Relaxed structures: Ga2AsSb

In Ga2AsSb, a fraction x of the Ga atoms was replaced by Al. Every composition used one cell of 16 atoms with 8 of these sites, and the atoms and the lattice relaxed.

Ga2AsSb (Cm), relaxed in r2SCAN (VASP):
{"group": "Cm", "cell": {"a": 7.235, "b": 4.18, "c": 13.858, "beta": 100.05}, "sites": [["As", "2a", 0.0641, 0.5, 0.6942], ["As", "2a", 0.3107, 0, 0.9302], ["Ga", "2a", 0.0052, 0.5, 0.5145], ["Ga", "2a", 0.249, 0, 0.7497], ["Ga", "2a", 0.25, 0.5, 0.2508], ["Ga", "2a", 0.496, 0.5, 0.9859], ["Sb", "2a", 0.06, 0, 0.1805], ["Sb", "2a", 0.3151, 0.5, 0.4442]]}

Ga2AsSb (Cm), relaxed in PBEsol (VASP):
{"group": "Cm", "cell": {"a": 7.22, "b": 4.17, "c": 13.821, "beta": 100.05}, "sites": [["As", "2a", 0.1899, 0.5, 0.0694], ["As", "2a", 0.435, 0, 0.3053], ["Ga", "2a", 0.005, 0, 0.0146], ["Ga", "2a", 0.2498, 0, 0.7492], ["Ga", "2a", 0.2501, 0.5, 0.2504], ["Ga", "2a", 0.4949, 0, 0.4851], ["Sb", "2a", 0.1852, 0, 0.556], ["Sb", "2a", 0.4401, 0.5, 0.8199]]}

Ga2AsSb (Cm), relaxed in AM05 (SIESTA):
{"group": "Cm", "cell": {"a": 7.279, "b": 4.204, "c": 13.936, "beta": 100.05}, "sites": [["As", "2a", 0.1896, 0.5, 0.0693], ["As", "2a", 0.4353, 0, 0.3058], ["Ga", "2a", 0.0044, 0, 0.0139], ["Ga", "2a", 0.25, 0, 0.7493], ["Ga", "2a", 0.2501, 0.5, 0.2504], ["Ga", "2a", 0.4952, 0, 0.4859], ["Sb", "2a", 0.1853, 0, 0.5561], ["Sb", "2a", 0.4401, 0.5, 0.8194]]}

AlGa7As4Sb4 (Pm), relaxed in PBEsol (VASP):
{"group": "Pm", "cell": {"a": 7.22, "b": 4.171, "c": 13.837, "beta": 100.04}, "sites": [["Al", "1a", 0.9944, 0, 0.9842], ["As", "1a", 0.3106, 0, 0.9305], ["As", "1a", 0.5649, 0, 0.6942], ["As", "1b", 0.0651, 0.5, 0.6948], ["As", "1b", 0.8095, 0.5, 0.9305], ["Ga", "1a", 0.2504, 0, 0.7494], ["Ga", "1a", 0.5051, 0, 0.5147], ["Ga", "1a", 0.7507, 0, 0.2511], ["Ga", "1b", 0.0052, 0.5, 0.515], ["Ga", "1b", 0.2498, 0.5, 0.2513], ["Ga", "1b", 0.4951, 0.5, 0.986], ["Ga", "1b", 0.7494, 0.5, 0.7493], ["Sb", "1a", 0.0601, 0, 0.1801], ["Sb", "1a", 0.815, 0, 0.4441], ["Sb", "1b", 0.3149, 0.5, 0.4441], ["Sb", "1b", 0.56, 0.5, 0.1807]]}

AlGa7As4Sb4 (Pm), relaxed in AM05 (SIESTA):
{"group": "Pm", "cell": {"a": 7.275, "b": 4.203, "c": 13.942, "beta": 100.04}, "sites": [["Al", "1a", 0.9948, 0, 0.985], ["As", "1a", 0.31, 0, 0.9307], ["As", "1a", 0.5647, 0, 0.6939], ["As", "1b", 0.0648, 0.5, 0.6943], ["As", "1b", 0.8105, 0.5, 0.9309], ["Ga", "1a", 0.2503, 0, 0.7496], ["Ga", "1a", 0.5047, 0, 0.5139], ["Ga", "1a", 0.7509, 0, 0.2509], ["Ga", "1b", 0.0048, 0.5, 0.5143], ["Ga", "1b", 0.2496, 0.5, 0.251], ["Ga", "1b", 0.4955, 0.5, 0.9867], ["Ga", "1b", 0.7496, 0.5, 0.7496], ["Sb", "1a", 0.0602, 0, 0.1801], ["Sb", "1a", 0.8148, 0, 0.4439], ["Sb", "1b", 0.3146, 0.5, 0.4439], ["Sb", "1b", 0.5602, 0.5, 0.1811]]}

Al5Ga3As4Sb4 (Pm), relaxed in PBEsol (VASP):
{"group": "Pm", "cell": {"a": 7.243, "b": 4.184, "c": 13.908, "beta": 100.04}, "sites": [["Al", "1a", 0.2495, 0, 0.7496], ["Al", "1a", 0.5057, 0, 0.5171], ["Al", "1a", 0.751, 0, 0.2506], ["Al", "1a", 0.9948, 0, 0.9837], ["Al", "1b", 0.2495, 0.5, 0.2507], ["As", "1a", 0.3099, 0, 0.9296], ["As", "1a", 0.5655, 0, 0.6962], ["As", "1b", 0.065, 0.5, 0.6949], ["As", "1b", 0.81, 0.5, 0.9304], ["Ga", "1b", 0.005, 0.5, 0.5153], ["Ga", "1b", 0.4946, 0.5, 0.9852], ["Ga", "1b", 0.7507, 0.5, 0.7506], ["Sb", "1a", 0.0595, 0, 0.178], ["Sb", "1a", 0.8155, 0, 0.4448], ["Sb", "1b", 0.3144, 0.5, 0.4447], ["Sb", "1b", 0.5595, 0.5, 0.1787]]}

Al5Ga3As4Sb4 (Pm), relaxed in AM05 (SIESTA):
{"group": "Pm", "cell": {"a": 7.287, "b": 4.209, "c": 13.979, "beta": 100.04}, "sites": [["Al", "1a", 0.2496, 0, 0.7495], ["Al", "1a", 0.505, 0, 0.5159], ["Al", "1a", 0.751, 0, 0.2505], ["Al", "1a", 0.9952, 0, 0.9847], ["Al", "1b", 0.2494, 0.5, 0.2506], ["As", "1a", 0.3093, 0, 0.9297], ["As", "1a", 0.5646, 0, 0.6953], ["As", "1b", 0.0656, 0.5, 0.6948], ["As", "1b", 0.8108, 0.5, 0.9308], ["Ga", "1b", 0.0049, 0.5, 0.5146], ["Ga", "1b", 0.495, 0.5, 0.986], ["Ga", "1b", 0.7505, 0.5, 0.7504], ["Sb", "1a", 0.0598, 0, 0.1787], ["Sb", "1a", 0.8148, 0, 0.4444], ["Sb", "1b", 0.3147, 0.5, 0.4442], ["Sb", "1b", 0.5598, 0.5, 0.1798]]}

Al3GaAs2Sb2 (Pm), relaxed in r2SCAN (VASP):
{"group": "Pm", "cell": {"a": 7.255, "b": 4.191, "c": 13.92, "beta": 100.03}, "sites": [["Al", "1a", 0.2488, 0, 0.7497], ["Al", "1a", 0.5053, 0, 0.5175], ["Al", "1a", 0.7498, 0, 0.2507], ["Al", "1b", 0.2505, 0.5, 0.2503], ["Al", "1b", 0.4944, 0.5, 0.9839], ["Al", "1b", 0.7511, 0.5, 0.7499], ["As", "1a", 0.31, 0, 0.9295], ["As", "1a", 0.5655, 0, 0.6968], ["As", "1b", 0.0651, 0.5, 0.6948], ["As", "1b", 0.8099, 0.5, 0.9295], ["Ga", "1a", 0.9954, 0, 0.9856], ["Ga", "1b", 0.0053, 0.5, 0.5148], ["Sb", "1a", 0.0595, 0, 0.1791], ["Sb", "1a", 0.8149, 0, 0.445], ["Sb", "1b", 0.315, 0.5, 0.4446], ["Sb", "1b", 0.5597, 0.5, 0.1784]]}

Al3GaAs2Sb2 (Pm), relaxed in PBEsol (VASP):
{"group": "Pm", "cell": {"a": 7.245, "b": 4.185, "c": 13.903, "beta": 100.02}, "sites": [["Al", "1a", 0.2487, 0, 0.7496], ["Al", "1a", 0.5053, 0, 0.5176], ["Al", "1a", 0.75, 0, 0.2508], ["Al", "1b", 0.2506, 0.5, 0.2504], ["Al", "1b", 0.4943, 0.5, 0.9836], ["Al", "1b", 0.7513, 0.5, 0.7499], ["As", "1a", 0.3092, 0, 0.9298], ["As", "1a", 0.5657, 0, 0.6973], ["As", "1b", 0.0651, 0.5, 0.6946], ["As", "1b", 0.8106, 0.5, 0.9299], ["Ga", "1a", 0.995, 0, 0.9855], ["Ga", "1b", 0.0052, 0.5, 0.5148], ["Sb", "1a", 0.0594, 0, 0.1787], ["Sb", "1a", 0.8152, 0, 0.445], ["Sb", "1b", 0.3146, 0.5, 0.4445], ["Sb", "1b", 0.5597, 0.5, 0.1781]]}

Al3GaAs2Sb2 (Pm), relaxed in AM05 (SIESTA):
{"group": "Pm", "cell": {"a": 7.286, "b": 4.208, "c": 13.971, "beta": 100.03}, "sites": [["Al", "1a", 0.249, 0, 0.7497], ["Al", "1a", 0.505, 0, 0.5165], ["Al", "1a", 0.7498, 0, 0.2506], ["Al", "1b", 0.2507, 0.5, 0.2504], ["Al", "1b", 0.4946, 0.5, 0.9845], ["Al", "1b", 0.7509, 0.5, 0.7497], ["As", "1a", 0.31, 0, 0.93], ["As", "1a", 0.5654, 0, 0.6965], ["As", "1b", 0.0652, 0.5, 0.6948], ["As", "1b", 0.8097, 0.5, 0.9298], ["Ga", "1a", 0.9952, 0, 0.9861], ["Ga", "1b", 0.0052, 0.5, 0.5143], ["Sb", "1a", 0.0598, 0, 0.1796], ["Sb", "1a", 0.8146, 0, 0.4445], ["Sb", "1b", 0.3151, 0.5, 0.4442], ["Sb", "1b", 0.5599, 0.5, 0.1788]]}

Al2AsSb (Cm), relaxed in r2SCAN (VASP):
{"group": "Cm", "cell": {"a": 7.262, "b": 4.193, "c": 13.938, "beta": 100.01}, "sites": [["Al", "2a", 0.0052, 0, 0.0158], ["Al", "2a", 0.2499, 0, 0.7496], ["Al", "2a", 0.2499, 0.5, 0.2498], ["Al", "2a", 0.4945, 0, 0.4835], ["As", "2a", 0.19, 0.5, 0.0701], ["As", "2a", 0.4347, 0, 0.3041], ["Sb", "2a", 0.1852, 0, 0.5557], ["Sb", "2a", 0.4405, 0.5, 0.8214]]}

Al2AsSb (Cm), relaxed in PBEsol (VASP):
{"group": "Cm", "cell": {"a": 7.255, "b": 4.19, "c": 13.924, "beta": 100.01}, "sites": [["Al", "2a", 0.0055, 0.5, 0.5164], ["Al", "2a", 0.25, 0, 0.7501], ["Al", "2a", 0.2501, 0.5, 0.2505], ["Al", "2a", 0.4948, 0.5, 0.9842], ["As", "2a", 0.0654, 0.5, 0.6962], ["As", "2a", 0.3101, 0, 0.9301], ["Sb", "2a", 0.0595, 0, 0.1784], ["Sb", "2a", 0.3147, 0.5, 0.4441]]}

Al2AsSb (Cm), relaxed in AM05 (SIESTA):
{"group": "Cm", "cell": {"a": 7.289, "b": 4.21, "c": 13.983, "beta": 100.02}, "sites": [["Al", "2a", 0.0052, 0.5, 0.5156], ["Al", "2a", 0.25, 0, 0.7501], ["Al", "2a", 0.2501, 0.5, 0.2504], ["Al", "2a", 0.495, 0.5, 0.9849], ["As", "2a", 0.0652, 0.5, 0.6957], ["As", "2a", 0.3101, 0, 0.9303], ["Sb", "2a", 0.0597, 0, 0.179], ["Sb", "2a", 0.3147, 0.5, 0.444]]}
